Relaxed structures: TiHf2NbO8

Films of TiHf2NbO8 were cut with (010) or (100) faces. Each has the bulk's composition, and bare surfaces. Indices refer to the conventional cell of the ordered crystal (Cmmm). The in-plane lattice was held at the bulk's, and all atoms relaxed.

The (010) surface of TiHf2NbO8 (Cmmm), 10.2 Å film, spin-polarized, relaxed in r2SCAN:
36
Lattice="6.6988 0 0 0 6.3212 0 0 0 22.3688" pbc="T T F"
O 3.349 1.58 6.586
O 3.349 4.741 6.586
O 1.302 0 7.612
O 5.397 0 7.612
O 1.285 3.161 7.588
Nb 3.349 3.161 7.619
O 5.414 3.161 7.588
Ti 3.349 0 7.662
Hf 0 1.559 7.922
Hf 0 4.763 7.922
O 3.349 1.627 9.094
O 3.349 4.694 9.094
O 0 1.564 9.836
O 0 4.757 9.836
Ti 0 0 11.184
O 1.99 0 11.184
O 4.709 0 11.184
Hf 3.349 1.554 11.184
Nb 0 3.161 11.184
O 1.975 3.161 11.184
O 4.724 3.161 11.184
Hf 3.349 4.767 11.184
O 0 1.564 12.533
O 0 4.757 12.533
O 3.349 1.627 13.275
O 3.349 4.694 13.275
Hf 0 1.559 14.447
Hf 0 4.763 14.447
Ti 3.349 0 14.707
Nb 3.349 3.161 14.75
O 1.302 0 14.757
O 5.397 0 14.757
O 1.285 3.161 14.78
O 5.414 3.161 14.78
O 3.349 1.58 15.783
O 3.349 4.741 15.783

The (010) surface of TiHf2NbO8 (Cmmm), 10.2 Å film, spin-polarized, relaxed in PBEsol:
36
Lattice="6.7146 0 0 0 6.2254 0 0 0 22.3688" pbc="T T F"
O 3.357 1.539 6.575
O 3.357 4.687 6.575
O 1.308 0 7.599
O 5.406 0 7.599
O 1.295 3.113 7.575
Nb 3.357 3.113 7.624
O 5.42 3.113 7.575
Ti 3.357 0 7.657
Hf 0 1.538 7.919
Hf 0 4.687 7.919
O 3.357 1.592 9.09
O 3.357 4.633 9.09
O 0 1.506 9.841
O 0 4.72 9.841
Ti 0 0 11.184
O 1.981 0 11.184
O 4.733 0 11.184
Hf 3.357 1.533 11.184
Nb 0 3.113 11.184
O 1.976 3.113 11.184
O 4.738 3.113 11.184
Hf 3.357 4.692 11.184
O 0 1.506 12.528
O 0 4.72 12.528
O 3.357 1.592 13.278
O 3.357 4.633 13.278
Hf 0 1.538 14.45
Hf 0 4.687 14.45
Ti 3.357 0 14.712
Nb 3.357 3.113 14.745
O 1.308 0 14.77
O 5.406 0 14.77
O 1.295 3.113 14.793
O 5.42 3.113 14.793
O 3.357 1.539 15.793
O 3.357 4.687 15.793

The (100) surface of TiHf2NbO8 (Cmmm), 10.1 Å film, spin-polarized, relaxed in r2SCAN:
36
Lattice="6.3212 0 0 0 6.7858 0 0 0 22.4434" pbc="T T F"
O 0 0 6.559
O 3.161 0 6.574
Hf 1.572 0 7.706
Hf 4.749 0 7.706
O 1.657 2.155 7.692
O 4.664 2.155 7.692
O 1.657 4.63 7.692
O 4.664 4.63 7.692
Ti 0 3.393 7.961
Nb 3.161 3.393 7.997
O 0 0 9.277
O 3.161 0 9.263
O 0 3.393 9.859
O 3.161 3.393 9.883
Ti 0 0 11.222
Nb 3.161 0 11.222
O 1.635 1.35 11.222
O 4.686 1.35 11.222
Hf 1.538 3.393 11.222
Hf 4.783 3.393 11.222
O 1.635 5.436 11.222
O 4.686 5.436 11.222
O 0 3.393 12.585
O 3.161 3.393 12.561
O 0 0 13.166
O 3.161 0 13.18
Nb 3.161 3.393 14.446
Ti 0 3.393 14.482
Hf 1.572 0 14.737
Hf 4.749 0 14.737
O 1.657 2.155 14.752
O 4.664 2.155 14.752
O 1.657 4.63 14.752
O 4.664 4.63 14.752
O 0 0 15.884
O 3.161 0 15.869

The (100) surface of TiHf2NbO8 (Cmmm), 10.1 Å film, spin-polarized, relaxed in PBEsol:
36
Lattice="6.2254 0 0 0 6.7738 0 0 0 22.4434" pbc="T T F"
O 0 0 6.541
O 3.113 0 6.562
Hf 1.544 0 7.713
Hf 4.681 0 7.713
O 1.559 2.154 7.688
O 4.667 2.154 7.688
O 1.559 4.62 7.688
O 4.667 4.62 7.688
Ti 0 3.387 7.969
Nb 3.113 3.387 7.972
O 0 0 9.29
O 3.113 0 9.265
O 0 3.387 9.852
O 3.113 3.387 9.864
Ti 0 0 11.222
Nb 3.113 0 11.222
O 1.575 1.335 11.222
O 4.651 1.335 11.222
Hf 1.521 3.387 11.222
Hf 4.704 3.387 11.222
O 1.575 5.439 11.222
O 4.651 5.439 11.222
O 0 3.387 12.592
O 3.113 3.387 12.579
O 0 0 13.153
O 3.113 0 13.178
Ti 0 3.387 14.475
Nb 3.113 3.387 14.472
Hf 1.544 0 14.731
Hf 4.681 0 14.731
O 1.559 2.154 14.755
O 4.667 2.154 14.755
O 1.559 4.62 14.755
O 4.667 4.62 14.755
O 0 0 15.902
O 3.113 0 15.881
